Monoclinic Ti2PdIrSiGe from first principles

Ti2PdIrSiGe was derived from TiIrSi (Pnma) by replacing 50% of the Si by Ge in an ordered pattern, then making a 1 + 1 superlattice of Ir and Pd (100) planes (on the ordered crystal's own axes).

How was it computed?
Our DFT code relaxed the cell in r2SCAN, with our DFT code's soft PAW datasets, plane waves to 500 eV, Gaussian smearing of 0.1 eV. A copy was also relaxed with the hybrid HSE06 (our DFT code) and the machine-learned potential SevenNet-l3i5.

Computing times, on virtual CPUs of a shared Intel Xeon server
Method | k-points | One run
r2SCAN (our DFT code) | 8×5×4 | 3.9 min on 2 CPUs
r2SCAN (VASP) | 8×5×4 | not given
v2-sregTM (VASP) | 8×5×4 | not given
r2SCAN+rVV10 (our DFT code) | 8×5×4 | 3 min on 2 CPUs
HSE06 (our DFT code) | 8×5×4 | 3.7 min on 16 CPUs
SevenNet-l3i5 | n/a | 1.6 s on 1 CPU
One run is the wall time to compute the 12-atom cell from scratch, at fixed geometry with those k-points, plus any analysis of its bands, orbitals and charges, which differs between methods.

HSE06 tends to make a metal's bands too wide and its moments too large, so a GGA is often nearer to measurement. The density of states is a broadened average over interpolated bands, and can be 20% or more from the value at the Fermi level itself.

Where are the atoms?
data_Ti2PdIrSiGe
_symmetry_space_group_name_H-M 'Pm'
_symmetry_Int_Tables_number 6
_cell_length_a 6.344
_cell_length_b 3.827
_cell_length_c 7.394
_cell_angle_alpha 90
_cell_angle_beta 90.04
_cell_angle_gamma 90
loop_
_atom_site_label
_atom_site_fract_x
_atom_site_fract_y
_atom_site_fract_z
Ge1 0.7537 0.5 0.6194
Si1 0.2375 0 0.3712
Ge2 0.7403 0 0.1269
Si2 0.2581 0.5 0.8823
Ti1 0.5262 0.5 0.3195
Ti2 0.4654 0 0.679
Ti3 0.9732 0 0.8205
Ti4 0.0324 0.5 0.1814
Pd1 0.6435 0.5 0.9345
Ir1 0.3445 0 0.0597
Ir2 0.8641 0 0.4393
Pd2 0.1611 0.5 0.5662

What does the calculation predict?
Property | r2SCAN | HSE06 | SevenNet-l3i5
Formation energy (eV/atom) | −0.848 | −0.924 | −0.830
Volume per atom (Å³) | 14.96 | 14.81 | 15.27
Density of states within 0.4 eV of E_F (states/eV per atom) | 0.61 | 0.46 | n/a

It has no band gap in r2SCAN. It has none in HSE06 either.

What is known of its stability?
At 0 K, SevenNet-l3i5 finds no imaginary vibration in a supercell of 48 atoms.